Relaxed structures from a DFT study of W on Hf's site in HfZrO4 (Cmmm)

They can include metastable forms and reference structures, such as a clean host or a free molecule. Learned potentials proposed many of the starting structures, and made any amorphous part.

A periodic cell (Hf11O48WZr12, charge +2), relaxed in r2SCAN:
72
Lattice="6.855 -6.8707 0 -6.855 -6.8707 0 0 0 -9.7154" pbc="T T T"
O -0.001 -12.475 -8.26
O 0 -1.277 -8.258
Zr 0.001 -10.242 -8.104
O -3.433 -8.978 -8.101
O 3.435 -8.977 -8.1
O 0.001 -8.183 -8.097
Zr -3.406 -6.873 -8.079
Zr 3.404 -6.873 -8.075
O 0.001 -5.555 -8.092
O -3.434 -4.769 -8.1
O 3.437 -4.769 -8.101
Zr 0.001 -3.48 -8.105
O -1.336 -10.345 -6.488
O 1.338 -10.346 -6.489
O -4.798 -6.873 -6.499
O -2.091 -6.873 -6.477
Hf -0.001 -6.869 -6.464
O 2.091 -6.872 -6.476
O 4.799 -6.873 -6.498
Hf -3.427 -3.438 -6.479
O -1.337 -3.4 -6.487
O 1.339 -3.4 -6.486
Hf 3.43 -3.438 -6.479
Hf 0 0.001 -6.455
O 0.001 -12.451 -4.857
Zr 0.001 -10.307 -4.857
O -3.414 -8.982 -4.858
O 3.415 -8.982 -4.859
O 0.001 -8.199 -4.86
Zr -3.451 -6.873 -4.858
Zr 3.453 -6.873 -4.856
O 0.001 -5.547 -4.857
O -3.414 -4.764 -4.858
O 3.416 -4.764 -4.858
Zr 0.001 -3.443 -4.858
O 0.001 -1.297 -4.858
Hf 0.002 -6.875 -3.253
O -1.336 -10.343 -3.228
O 1.338 -10.342 -3.229
O -4.797 -6.872 -3.218
O -2.089 -6.873 -3.24
O 2.092 -6.873 -3.239
O 4.799 -6.872 -3.218
Hf -3.428 -3.437 -3.237
O -1.337 -3.399 -3.23
O 1.339 -3.4 -3.23
Hf 3.428 -3.438 -3.237
Hf 0.002 -0.013 -3.246
Zr 0 -10.246 -1.612
O -3.432 -8.978 -1.616
O 3.434 -8.978 -1.615
O 0.001 -8.184 -1.619
Zr -3.403 -6.874 -1.639
Zr 3.408 -6.873 -1.636
O 0 -5.556 -1.626
O -3.433 -4.769 -1.617
O 3.436 -4.769 -1.616
Zr 0 -3.484 -1.612
O 0.001 -12.472 -1.457
O 0.002 -1.273 -1.468
W 0.001 -13.735 0
O -1.341 -10.293 -0.001
O 1.342 -10.293 0.001
O -4.902 -6.874 -0.001
O -2.097 -6.87 -0.001
Hf 0.001 -6.857 0
O 2.099 -6.87 0
O 4.904 -6.874 -0.002
O -1.342 -3.453 -0.001
O 1.343 -3.454 -0.001
Hf -3.428 -3.439 -0.001
Hf 3.428 -3.438 -0.001

A periodic cell (Hf11O48WZr12, atomic moments summing to 1.9 μB), relaxed in r2SCAN:
72
Lattice="6.855 -6.8707 0 -6.855 -6.8707 0 0 0 -9.7154" pbc="T T T"
O 1.35 -10.302 -9.714
O -4.823 -6.871 -9.714
O 0 -12.422 -8.091
Zr 0 -10.321 -8.1
O -3.429 -8.984 -8.096
O 3.432 -8.983 -8.096
O 0.001 -8.195 -8.098
Zr -3.44 -6.872 -8.095
Zr 3.442 -6.871 -8.095
O 0.001 -5.546 -8.099
O -3.427 -4.758 -8.095
O 3.43 -4.759 -8.095
Zr 0 -3.428 -8.107
O 0 -1.298 -8.123
Hf 0.001 -13.73 -6.483
O -1.345 -10.311 -6.474
O 1.346 -10.311 -6.474
O -4.774 -6.875 -6.474
O -2.083 -6.87 -6.486
Hf 0.001 -6.873 -6.481
O 2.087 -6.87 -6.487
O 4.774 -6.875 -6.474
Hf -3.428 -3.436 -6.479
O -1.344 -3.424 -6.484
O 1.345 -3.424 -6.485
Hf 3.428 -3.435 -6.478
O 0.001 -12.42 -4.854
Zr 0.001 -10.312 -4.854
O -3.419 -8.984 -4.857
O 3.421 -8.984 -4.857
O 0.001 -8.194 -4.857
Zr -3.422 -6.872 -4.86
Zr 3.423 -6.872 -4.856
O 0.001 -5.55 -4.859
O -3.419 -4.76 -4.859
O 3.421 -4.76 -4.859
Zr 0.001 -3.432 -4.862
O 0.001 -1.324 -4.863
O -1.344 -10.32 -3.231
O 1.345 -10.321 -3.232
O -4.772 -6.869 -3.242
O -2.085 -6.874 -3.23
Hf 0.001 -6.871 -3.235
O 2.085 -6.874 -3.23
O 4.776 -6.869 -3.241
Hf -3.426 -3.437 -3.237
O -1.345 -3.433 -3.242
O 1.346 -3.433 -3.243
Hf 3.428 -3.438 -3.237
Hf 0.001 -0.014 -3.233
O 0.002 -12.447 -1.593
Zr 0.002 -10.315 -1.608
O -3.429 -8.986 -1.621
O 3.429 -8.986 -1.621
O 0.001 -8.198 -1.617
Zr -3.441 -6.873 -1.62
Zr 3.441 -6.873 -1.62
O 0.001 -5.548 -1.618
O -3.43 -4.761 -1.62
O 3.431 -4.761 -1.62
Zr 0.002 -3.423 -1.617
O 0.002 -1.322 -1.625
O -1.348 -10.302 0
O -2.095 -6.872 0
Hf 0.001 -6.872 0
O 2.096 -6.872 -0.001
O 4.824 -6.873 -0.003
Hf -3.426 -3.437 0
O -1.347 -3.442 -0.002
O 1.349 -3.443 0
Hf 3.428 -3.437 0
W 0.001 -0.001 0

A periodic cell (Hf11O48WZr12, charge -2, atomic moments summing to 1.9 μB), relaxed in r2SCAN:
72
Lattice="6.855 -6.8707 0 -6.855 -6.8707 0 0 0 -9.7154" pbc="T T T"
O -4.799 -6.872 -9.695
O 2.066 -6.872 -9.681
W 6.771 -6.872 -9.609
Zr 3.683 -6.872 -8.167
Zr 0.019 -10.297 -8.091
O -3.433 -8.996 -8.092
O 3.51 -8.982 -8.107
O -0.029 -8.185 -8.096
Zr -3.448 -6.872 -8.091
O -0.029 -5.559 -8.096
O 3.51 -4.763 -8.107
O -3.433 -4.748 -8.092
Zr 0.019 -3.447 -8.092
O 0.133 -12.328 -8.039
O 0.133 -1.416 -8.039
O -1.341 -10.304 -6.462
O 1.366 -10.252 -6.462
O -4.77 -6.872 -6.464
O -2.085 -6.872 -6.471
Hf 0.038 -6.872 -6.484
O 2.099 -6.872 -6.539
Hf 6.828 -6.872 -6.545
O 1.366 -3.492 -6.462
Hf -3.414 -3.425 -6.48
O -1.341 -3.44 -6.462
Hf 3.44 -3.448 -6.48
O 4.805 -6.872 -6.358
Zr 0.009 -10.336 -4.854
O -3.43 -8.987 -4.868
O 3.42 -8.993 -4.853
O -0.014 -8.198 -4.859
Zr -3.447 -6.872 -4.856
Zr 3.355 -6.872 -4.89
O -0.014 -5.547 -4.859
O -3.43 -4.757 -4.868
O 3.42 -4.751 -4.853
Zr 0.01 -3.408 -4.854
O 0.01 -12.411 -4.844
O 0.01 -1.333 -4.844
O 2.018 -6.872 -3.284
O 4.731 -6.872 -3.27
Hf -3.421 -10.305 -3.241
O -1.346 -10.299 -3.237
O 1.353 -10.318 -3.238
O -4.802 -6.872 -3.239
O -2.12 -6.872 -3.228
Hf -0.053 -6.872 -3.237
Hf 6.783 -6.872 -3.206
Hf -3.421 -3.439 -3.241
O -1.346 -3.445 -3.237
O 1.353 -3.426 -3.238
O -0.014 -12.411 -1.604
Zr 0.012 -10.356 -1.607
O -3.428 -8.986 -1.619
O 3.394 -9.006 -1.636
O -0.008 -8.197 -1.622
Zr -3.511 -6.872 -1.589
Zr 3.326 -6.872 -1.622
O -0.008 -5.547 -1.622
O -3.428 -4.759 -1.619
O 3.394 -4.738 -1.636
Zr 0.012 -3.387 -1.607
O -0.014 -1.333 -1.604
O 4.782 -6.872 -0.269
Hf -3.417 -10.31 -0.006
O -1.341 -10.297 -0.001
O 1.363 -10.263 -0.001
O -2.108 -6.872 -0.002
Hf 0.011 -6.872 -0.002
O 1.363 -3.482 -0.001
Hf -3.417 -3.434 -0.006
O -1.341 -3.447 -0.001

A periodic cell (Hf11O48WZr12, charge -1, atomic moments summing to 2.8 μB), relaxed in r2SCAN:
72
Lattice="6.855 -6.8707 0 -6.855 -6.8707 0 0 0 -9.7154" pbc="T T T"
O 1.351 -10.298 -9.714
O -4.756 -6.872 -9.711
O 1.351 -3.446 -9.714
O -0.002 -12.398 -8.063
Zr -0.001 -10.334 -8.1
O -3.424 -8.989 -8.093
O 3.429 -8.989 -8.093
O 0 -8.195 -8.096
Zr -3.446 -6.872 -8.109
Zr 3.454 -6.872 -8.109
O 0 -5.549 -8.096
O -3.424 -4.755 -8.093
O 3.429 -4.756 -8.093
Zr -0.001 -3.41 -8.1
O -0.002 -1.346 -8.063
O -1.349 -10.299 -6.471
O 1.351 -10.299 -6.472
O -4.769 -6.872 -6.475
O -2.08 -6.872 -6.476
Hf 0.002 -6.872 -6.484
O 2.085 -6.872 -6.479
O 4.77 -6.872 -6.474
Hf -3.428 -3.437 -6.478
O -1.349 -3.444 -6.471
O 1.351 -3.445 -6.472
Hf 3.427 -3.436 -6.478
Hf 0.002 -0.001 -6.496
O 0.001 -12.415 -4.858
Zr 0.001 -10.316 -4.858
O -3.431 -8.985 -4.858
O 3.432 -8.984 -4.858
O 0.001 -8.194 -4.858
Zr -3.418 -6.872 -4.859
Zr 3.419 -6.872 -4.857
O 0.001 -5.55 -4.858
O -3.431 -4.76 -4.858
O 3.433 -4.76 -4.858
Zr 0.001 -3.427 -4.858
O 0.001 -1.33 -4.858
O -1.349 -10.299 -3.244
O 1.351 -10.299 -3.245
O -4.769 -6.872 -3.242
O -2.084 -6.872 -3.237
Hf 0 -6.872 -3.233
O 2.082 -6.872 -3.24
O 4.771 -6.872 -3.241
Hf -3.426 -3.436 -3.238
O -1.349 -3.445 -3.244
O 1.351 -3.445 -3.245
Hf 3.429 -3.437 -3.238
Hf -0.001 -0.002 -3.22
O 0.004 -12.398 -1.653
O 0.004 -1.346 -1.653
Zr 0.003 -10.334 -1.617
O -3.427 -8.989 -1.623
O 3.426 -8.99 -1.623
O 0.002 -8.195 -1.62
Zr -3.452 -6.872 -1.606
Zr 3.448 -6.872 -1.607
O 0.002 -5.55 -1.62
O -3.427 -4.756 -1.623
O 3.426 -4.755 -1.623
Zr 0.003 -3.41 -1.616
O -1.349 -10.298 -0.002
O -2.082 -6.872 -0.001
Hf 0.001 -6.872 0
O 2.083 -6.872 0.001
O 4.758 -6.872 -0.005
Hf -3.426 -3.437 0
O -1.349 -3.446 -0.002
Hf 3.428 -3.437 0
W 0.001 -0.001 0

A periodic cell (Hf11O48WZr12, charge +1, atomic moments summing to 1 μB), relaxed in r2SCAN:
72
Lattice="6.855 -6.8707 0 -6.855 -6.8707 0 0 0 -9.7154" pbc="T T T"
Hf -3.427 -10.305 -9.712
O -1.347 -10.29 -9.713
O 1.349 -10.291 -9.714
O -4.911 -6.868 -9.71
O -2.106 -6.87 -9.712
Hf 0.001 -6.871 -9.708
O 2.108 -6.869 -9.712
O 4.913 -6.868 -9.711
Hf -3.426 -3.434 -9.712
O -1.347 -3.448 -9.713
O 1.349 -3.449 -9.713
O 0.001 -12.444 -8.154
O 0.001 -1.297 -8.156
Zr 0.002 -10.305 -8.102
O -3.443 -8.974 -8.098
O 3.444 -8.974 -8.098
O 0.002 -8.189 -8.093
Zr -3.413 -6.87 -8.071
Zr 3.412 -6.87 -8.07
O 0.002 -5.551 -8.094
O -3.441 -4.765 -8.097
O 3.444 -4.765 -8.097
Zr 0.001 -3.439 -8.1
Hf -3.425 -10.304 -6.474
O -1.343 -10.319 -6.479
O 1.346 -10.319 -6.478
Hf -6.854 -6.87 -6.482
O -4.78 -6.872 -6.481
O -2.09 -6.87 -6.481
Hf 0 -6.869 -6.473
O 2.093 -6.87 -6.48
O 4.782 -6.872 -6.481
Hf -3.427 -3.434 -6.474
O -1.343 -3.42 -6.479
O 1.346 -3.42 -6.479
O 0.001 -12.428 -4.855
Zr 0.001 -10.306 -4.856
O -3.417 -8.98 -4.853
O 3.419 -8.98 -4.854
O 0.001 -8.191 -4.853
Zr -3.445 -6.869 -4.855
Zr 3.447 -6.87 -4.852
O 0.001 -5.548 -4.853
O -3.416 -4.759 -4.855
O 3.419 -4.759 -4.855
Zr 0.001 -3.432 -4.854
O 0.002 -1.313 -4.853
O -1.343 -10.321 -3.23
O 1.345 -10.321 -3.23
Hf -6.853 -6.871 -3.235
O -4.78 -6.869 -3.227
O -2.091 -6.87 -3.228
Hf 0.002 -6.869 -3.238
O 2.093 -6.869 -3.227
O 4.782 -6.869 -3.227
Hf -3.426 -3.435 -3.235
O -1.343 -3.419 -3.23
O 1.346 -3.42 -3.23
Hf 3.429 -3.435 -3.234
O 0.001 -12.442 -1.555
Zr 0.001 -10.291 -1.61
O -3.442 -8.974 -1.612
O 3.443 -8.974 -1.612
O 0.001 -8.188 -1.615
Zr -3.407 -6.869 -1.637
Zr 3.414 -6.87 -1.635
O 0.001 -5.55 -1.615
O -3.441 -4.765 -1.612
O 3.444 -4.765 -1.611
Zr 0.001 -3.449 -1.609
O 0.001 -1.296 -1.553
W -6.854 -6.87 -0.004

A periodic cell (Hf11O48WZr12, charge -2, atomic moments summing to 2 μB), relaxed in r2SCAN:
72
Lattice="6.855 -6.8707 0 -6.855 -6.8707 0 0 0 -9.7154" pbc="T T T"
W -0.02 -13.57 -9.699
Hf 3.424 -10.273 -9.697
O -1.458 -10.111 -9.705
O 1.412 -10.118 -9.694
O -2.116 -6.872 -9.704
Hf -0.021 -6.892 -9.7
O 2.072 -6.87 -9.696
O -4.778 -6.788 -9.691
O 4.737 -6.786 -9.707
O -1.358 -3.452 -9.703
O 1.313 -3.452 -9.698
Hf 3.385 -3.402 -9.701
Zr -0.027 -10.407 -8.17
O -3.501 -8.962 -8.068
O 3.465 -8.96 -8.068
O -0.025 -8.192 -8.08
Zr -3.466 -6.849 -8.087
Zr 3.437 -6.849 -8.088
O -0.025 -5.552 -8.08
O -3.449 -4.737 -8.076
O 3.415 -4.736 -8.078
Zr -0.029 -3.401 -8.083
O -0.025 -1.325 -8.115
O -0.01 -12.417 -7.899
Hf -3.43 -10.286 -6.462
O -1.382 -10.305 -6.456
O 1.336 -10.303 -6.457
Hf 3.378 -10.286 -6.464
O -2.102 -6.858 -6.462
Hf -0.018 -6.919 -6.481
O 2.065 -6.858 -6.468
O -1.371 -3.442 -6.455
O 1.326 -3.44 -6.459
Hf -0.017 -0.086 -6.469
O -4.785 -6.893 -6.447
O 4.747 -6.89 -6.448
O -0.022 -12.458 -4.841
Zr -0.022 -10.368 -4.842
O -3.445 -8.969 -4.842
O 3.403 -8.969 -4.843
O -0.022 -8.212 -4.842
Zr -3.433 -6.856 -4.843
Zr 3.392 -6.856 -4.843
O -0.022 -5.578 -4.842
O -3.438 -4.748 -4.842
O 3.393 -4.749 -4.842
Zr -0.022 -3.5 -4.841
O -0.019 -1.392 -4.844
Hf -3.424 -10.286 -3.222
O -1.381 -10.304 -3.225
O 1.337 -10.302 -3.229
Hf 3.383 -10.285 -3.221
O -4.789 -6.893 -3.239
O -2.106 -6.861 -3.215
Hf -0.022 -6.917 -3.203
O 2.062 -6.859 -3.222
O 4.742 -6.891 -3.234
O -1.372 -3.439 -3.225
O 1.328 -3.442 -3.227
Hf -0.026 -0.086 -3.22
O -0.012 -12.418 -1.786
O -3.51 -8.961 -1.616
O 3.456 -8.962 -1.614
O -0.016 -8.193 -1.604
Zr -3.481 -6.849 -1.599
Zr 3.424 -6.849 -1.595
O -0.019 -5.553 -1.605
O -3.459 -4.737 -1.607
O 3.408 -4.735 -1.607
Zr -0.017 -3.398 -1.603
O -0.02 -1.323 -1.567
Zr -0.019 -10.406 -1.513

A periodic cell (Hf23O96WZr24, charge +2), relaxed in r2SCAN:
144
Lattice="-13.71 0 0 -6.855 -6.8707 9.7154 -6.855 6.8707 9.7154" pbc="T T T"
O -11.758 0.001 0.001
O -8.959 0.001 0.001
Hf -6.855 0.002 0.001
O -4.751 0.002 0.001
O -1.952 0 0
Zr -10.257 0.001 1.645
Zr -3.453 0.001 1.645
O -15.772 0.001 3.215
O -11.648 0.001 3.215
O -8.944 0.001 3.234
Hf -6.855 0 3.23
O -4.766 0.001 3.233
Hf -13.71 -0.001 3.273
O -13.71 -1.309 4.829
O -13.71 1.311 4.829
Zr -6.855 -3.433 4.86
O -10.278 -2.11 4.861
O -3.433 -2.11 4.861
O -6.855 -1.323 4.857
Zr -17.127 0.001 4.873
Zr -10.293 0.001 4.872
O -6.855 1.325 4.857
O -10.278 2.112 4.861
O -3.432 2.112 4.861
Zr -6.855 3.433 4.859
O -8.194 -3.466 6.493
O -5.516 -3.466 6.493
Hf -17.136 -3.437 6.478
O -15.055 -3.43 6.473
O -12.366 -3.431 6.473
Hf -10.284 -3.437 6.478
O -15.787 0.001 6.475
Hf -13.71 0.002 6.495
O -11.633 0.002 6.475
O -8.937 0.001 6.471
Hf -6.855 0.002 6.454
O -4.773 0.001 6.471
Hf -17.136 3.439 6.478
O -15.054 3.433 6.473
O -12.366 3.433 6.473
Hf -10.284 3.439 6.478
O -8.194 3.469 6.492
O -5.516 3.469 6.492
O -13.71 -5.55 8.098
O -17.146 -4.765 8.105
O -10.274 -4.765 8.105
Zr -13.71 -3.432 8.098
Zr -6.855 -3.375 8.105
O -17.141 -2.112 8.092
O -10.28 -2.112 8.092
O -13.71 -1.319 8.092
O -6.855 -1.316 8.095
Zr -17.137 0.001 8.102
Zr -10.283 0.001 8.101
O -13.71 1.321 8.093
O -6.855 1.321 8.093
O -17.14 2.114 8.092
O -10.28 2.114 8.092
Zr -13.71 3.434 8.098
Zr -6.855 3.384 8.105
O -17.147 4.767 8.105
O -10.274 4.767 8.105
O -13.71 5.553 8.098
O -6.855 -5.597 8.263
O -6.855 5.6 8.258
W -20.565 -6.865 9.718
O -19.222 -3.416 9.716
Hf -17.133 -3.427 9.716
O -15.055 -3.431 9.716
O -12.365 -3.432 9.716
Hf -10.287 -3.427 9.716
O -8.199 -3.415 9.716
O -18.489 0.003 9.716
O -15.792 0.001 9.717
Hf -13.71 0.001 9.717
O -11.628 0.001 9.716
O -8.931 0.002 9.716
Hf -6.855 0.007 9.716
O -19.221 3.418 9.716
Hf -17.133 3.429 9.716
O -15.055 3.434 9.716
O -12.365 3.434 9.716
Hf -10.287 3.429 9.716
O -8.199 3.418 9.716
O -20.565 -5.597 11.169
O -20.565 5.599 11.171
O -13.71 -5.551 11.335
O -17.146 -4.765 11.327
O -10.273 -4.765 11.327
Zr -20.565 -3.372 11.327
Zr -13.71 -3.432 11.335
O -17.141 -2.112 11.341
O -10.28 -2.112 11.341
O -20.565 -1.315 11.338
O -13.71 -1.319 11.341
Zr -17.137 0.001 11.331
Zr -10.283 0.001 11.331
O -20.565 1.321 11.339
O -13.71 1.321 11.341
O -17.14 2.114 11.341
O -10.28 2.114 11.341
Zr -20.565 3.384 11.327
Zr -13.71 3.434 11.335
O -17.147 4.767 11.327
O -10.274 4.767 11.327
O -13.71 5.553 11.334
O -21.904 -3.466 12.939
O -19.226 -3.467 12.939
Hf -13.71 0.002 12.94
O -21.904 3.469 12.94
O -19.226 3.469 12.94
Hf -17.136 -3.437 12.954
O -15.055 -3.431 12.96
O -12.365 -3.431 12.96
Hf -10.284 -3.437 12.954
O -22.647 0.002 12.962
Hf -20.565 0.004 12.979
O -18.483 0.002 12.962
O -15.787 0.001 12.958
O -11.633 0.001 12.957
Hf -17.136 3.439 12.954
O -15.055 3.433 12.96
O -12.366 3.433 12.96
Hf -10.284 3.439 12.954
Zr -20.565 -3.431 14.573
O -23.987 -2.11 14.571
O -17.143 -2.11 14.571
O -20.565 -1.323 14.575
O -13.71 -1.31 14.604
Zr -17.127 0.001 14.56
Zr -10.293 0.001 14.56
O -20.565 1.326 14.576
O -13.71 1.311 14.605
O -23.987 2.112 14.572
O -17.143 2.112 14.572
Zr -20.565 3.433 14.573
O -22.654 0.001 16.199
Hf -20.565 0 16.203
O -18.476 0.001 16.199
O -15.772 0.001 16.218
Hf -13.71 -0.003 16.163
O -11.648 0.002 16.217
Zr -23.967 0.001 17.788
Zr -17.163 0.001 17.788

A periodic cell (Hf23O96WZr24, atomic moments summing to 1.9 μB), relaxed in r2SCAN:
144
Lattice="-13.71 0 0 -6.855 -6.8707 9.7154 -6.855 6.8707 9.7154" pbc="T T T"
O -11.682 0.001 0.001
O -8.95 0 -0.001
Hf -6.855 0 0
O -4.76 0 0.001
O -2.028 -0.001 -0.001
W 0 0 0
Zr -10.293 0.001 1.619
Zr -3.416 0.001 1.62
O -15.791 -0.006 3.236
Hf -13.709 0.019 3.226
O -11.629 -0.006 3.236
O -8.941 0.001 3.23
Hf -6.855 -0.004 3.236
O -4.769 0.001 3.229
O -13.71 -1.318 4.849
Zr -13.71 -3.429 4.854
O -10.28 -2.114 4.858
O -3.431 -2.114 4.858
O -6.855 -1.327 4.857
Zr -10.28 0 4.857
Zr -3.43 -0.001 4.856
O -13.71 1.326 4.856
O -6.855 1.317 4.854
O -10.283 2.111 4.856
O -3.427 2.111 4.856
Zr -6.855 3.43 4.858
O -8.199 -3.45 6.484
O -5.51 -3.45 6.484
Hf -17.137 -3.437 6.477
O -15.056 -3.435 6.475
O -12.364 -3.435 6.475
Hf -10.283 -3.436 6.477
O -15.792 -0.001 6.474
Hf -13.71 -0.001 6.472
O -11.628 -0.001 6.474
O -8.937 -0.004 6.476
Hf -6.855 -0.001 6.48
O -4.773 -0.003 6.475
Hf -17.138 3.433 6.476
O -15.056 3.438 6.478
O -12.364 3.437 6.478
Hf -10.281 3.433 6.476
O -8.203 3.434 6.472
O -5.508 3.434 6.473
O -6.855 -5.577 8.138
O -13.71 -5.547 8.1
O -17.142 -4.759 8.099
O -10.278 -4.759 8.099
Zr -13.71 -3.433 8.095
Zr -6.855 -3.435 8.106
O -17.136 -2.114 8.095
O -10.284 -2.114 8.095
O -13.71 -1.322 8.095
O -6.855 -1.326 8.096
Zr -17.138 -0.001 8.096
Zr -10.282 0 8.096
O -13.71 1.322 8.095
O -6.855 1.318 8.095
O -17.135 2.112 8.095
O -10.285 2.111 8.095
Zr -13.71 3.434 8.096
Zr -6.855 3.44 8.094
O -17.14 4.758 8.096
O -10.281 4.758 8.096
O -13.71 5.549 8.099
O -6.854 5.538 8.087
O -19.219 -3.43 9.715
Hf -17.139 -3.433 9.717
O -15.057 -3.435 9.714
O -12.363 -3.435 9.715
Hf -10.281 -3.432 9.717
O -8.201 -3.43 9.715
O -18.482 0 9.715
O -15.791 0 9.715
Hf -13.71 0 9.716
O -11.629 0 9.716
O -8.938 0 9.716
Hf -6.855 0 9.715
O -19.218 3.43 9.716
Hf -17.138 3.432 9.714
O -15.056 3.435 9.716
O -12.364 3.435 9.717
Hf -10.281 3.432 9.713
O -8.202 3.43 9.716
O -20.565 -5.538 11.345
O -13.71 -5.549 11.332
O -17.139 -4.758 11.335
O -10.28 -4.758 11.335
Zr -20.565 -3.44 11.338
Zr -13.71 -3.434 11.334
O -17.135 -2.111 11.336
O -10.285 -2.112 11.336
O -20.565 -1.318 11.336
O -13.71 -1.322 11.337
Zr -17.138 0 11.335
Zr -10.282 0 11.335
O -20.565 1.326 11.335
O -13.71 1.322 11.336
O -17.136 2.114 11.336
O -10.284 2.114 11.336
Zr -20.565 3.435 11.324
Zr -13.71 3.433 11.336
O -17.142 4.759 11.332
O -10.277 4.759 11.332
O -13.71 5.547 11.331
O -20.565 5.577 11.293
O -21.909 3.451 12.946
O -19.221 3.45 12.946
O -21.913 -3.433 12.959
O -19.217 -3.434 12.959
Hf -17.138 -3.433 12.955
O -15.056 -3.437 12.953
O -12.364 -3.437 12.953
Hf -10.282 -3.433 12.955
O -22.647 0.003 12.956
Hf -20.565 0.001 12.951
O -18.483 0.004 12.956
O -15.792 0.001 12.957
Hf -13.71 0.001 12.959
O -11.628 0.001 12.957
Hf -17.137 3.436 12.953
O -15.056 3.435 12.956
O -12.364 3.435 12.956
Hf -10.283 3.436 12.954
Zr -20.565 -3.43 14.573
O -17.137 -2.111 14.575
O -10.283 -2.111 14.575
O -20.565 -1.317 14.577
O -13.71 -1.326 14.575
Zr -23.99 0.001 14.575
Zr -17.14 0 14.574
O -20.565 1.327 14.574
O -13.71 1.318 14.582
O -23.989 2.113 14.572
O -17.141 2.113 14.572
Zr -13.71 3.429 14.577
O -22.65 -0.001 16.202
Hf -20.565 0.004 16.195
O -18.48 -0.001 16.201
O -15.791 0.006 16.195
Hf -13.711 -0.019 16.206
O -11.63 0.006 16.195
Zr -24.004 -0.001 17.811
Zr -17.127 -0.001 17.812

A periodic cell (Hf23O96WZr24, charge -2, atomic moments summing to 2 μB), relaxed in r2SCAN:
144
Lattice="-13.71 0 0 -6.855 -6.8707 9.7154 -6.855 6.8707 9.7154" pbc="T T T"
O -11.645 0 0.038
Hf -6.845 0 0.005
O -4.791 0.001 0.052
W -0.073 0.001 0.091
Zr -10.286 0 1.615
Zr -3.177 0 1.553
Hf -13.719 0 3.154
O -11.607 -0.001 3.242
O -8.918 0 3.247
Hf -6.808 0 3.231
O -4.748 0 3.18
O -15.744 -0.004 3.361
Zr -10.279 0 4.84
Zr -3.491 0 4.811
Zr -13.705 -3.421 4.854
O -10.281 -2.114 4.852
O -3.44 -2.119 4.857
O -13.682 -1.331 4.854
O -6.832 -1.325 4.853
O -13.683 1.33 4.854
O -6.831 1.325 4.853
O -10.281 2.114 4.852
O -3.44 2.119 4.856
Zr -13.705 3.421 4.853
Hf -13.717 0 6.436
Hf -17.132 -3.436 6.475
O -15.052 -3.438 6.482
O -12.358 -3.431 6.474
Hf -10.275 -3.435 6.474
O -8.197 -3.429 6.471
O -5.501 -3.438 6.477
O -15.791 0 6.46
O -11.623 0 6.479
O -8.934 -0.001 6.474
Hf -6.856 0 6.487
O -4.778 0 6.499
Hf -17.132 3.436 6.475
O -15.052 3.439 6.482
O -12.358 3.431 6.474
Hf -10.275 3.435 6.474
O -8.197 3.429 6.472
O -5.501 3.437 6.477
O -13.7 -5.545 8.096
O -6.862 -5.532 8.109
O -17.148 -4.753 8.097
O -10.327 -4.739 8.085
Zr -6.848 -3.47 8.106
Zr -13.697 -3.431 8.094
O -17.118 -2.113 8.091
O -10.271 -2.108 8.096
O -13.705 -1.323 8.093
O -6.862 -1.322 8.091
Zr -17.111 0 8.073
Zr -10.28 0 8.088
O -13.706 1.323 8.093
O -6.862 1.322 8.091
O -17.118 2.113 8.091
O -10.271 2.108 8.095
Zr -13.697 3.431 8.094
Zr -6.848 3.47 8.106
O -10.326 4.739 8.086
O -17.149 4.753 8.096
O -13.699 5.545 8.096
O -6.862 5.532 8.109
O -19.203 -3.392 9.705
Hf -17.133 -3.436 9.713
O -15.049 -3.43 9.71
O -12.356 -3.434 9.724
Hf -10.269 -3.44 9.709
O -8.196 -3.422 9.716
O -18.475 0.001 9.703
O -15.785 0 9.718
Hf -13.707 0 9.711
O -11.626 0 9.714
O -8.939 0 9.72
Hf -6.849 0 9.706
O -19.203 3.392 9.705
Hf -17.133 3.436 9.714
O -15.049 3.43 9.71
O -12.356 3.434 9.724
Hf -10.269 3.439 9.709
O -8.196 3.422 9.715
O -13.732 -5.541 11.333
O -10.206 -4.759 11.325
O -17.123 -4.747 11.337
Zr -20.543 -3.429 11.332
Zr -13.709 -3.433 11.337
O -17.126 -2.11 11.332
O -10.29 -2.113 11.333
O -20.562 -1.308 11.334
O -13.706 -1.322 11.337
Zr -17.146 0 11.333
Zr -10.281 0 11.342
O -20.563 1.308 11.335
O -13.707 1.322 11.337
O -17.126 2.11 11.332
O -10.29 2.113 11.334
Zr -20.543 3.429 11.333
Zr -13.709 3.433 11.337
O -17.123 4.747 11.337
O -10.207 4.759 11.324
O -13.731 5.541 11.333
O -20.437 -5.462 11.385
O -20.437 5.462 11.384
O -12.354 -3.441 12.946
Hf -10.269 -3.441 12.948
O -18.487 0 12.946
O -15.791 0 12.942
O -12.354 3.441 12.946
Hf -10.269 3.443 12.949
O -21.907 -3.425 12.959
O -19.204 -3.385 12.971
Hf -17.132 -3.432 12.955
O -15.049 -3.426 12.959
O -22.656 -0.001 12.958
Hf -20.568 0 12.952
Hf -13.715 0 12.979
O -11.633 0 12.957
O -21.907 3.426 12.959
O -19.204 3.386 12.971
Hf -17.132 3.432 12.955
O -15.049 3.426 12.959
Zr -13.7 -3.428 14.579
O -17.122 -2.115 14.575
O -10.279 -2.113 14.569
O -20.592 -1.324 14.575
O -13.715 -1.323 14.584
Zr -24.005 0 14.594
Zr -17.133 0 14.585
O -20.593 1.325 14.575
O -13.716 1.323 14.584
O -17.123 2.115 14.575
O -10.278 2.114 14.569
Zr -13.7 3.429 14.578
O -18.529 0 16.123
O -22.677 0 16.21
Hf -20.603 0 16.183
O -15.817 -0.001 16.182
O -11.653 0 16.191
Hf -13.764 0 16.268
Zr -24.075 0 17.847
Zr -17.255 0 17.835
O -15.778 0.003 19.171
O -22.657 0 19.417
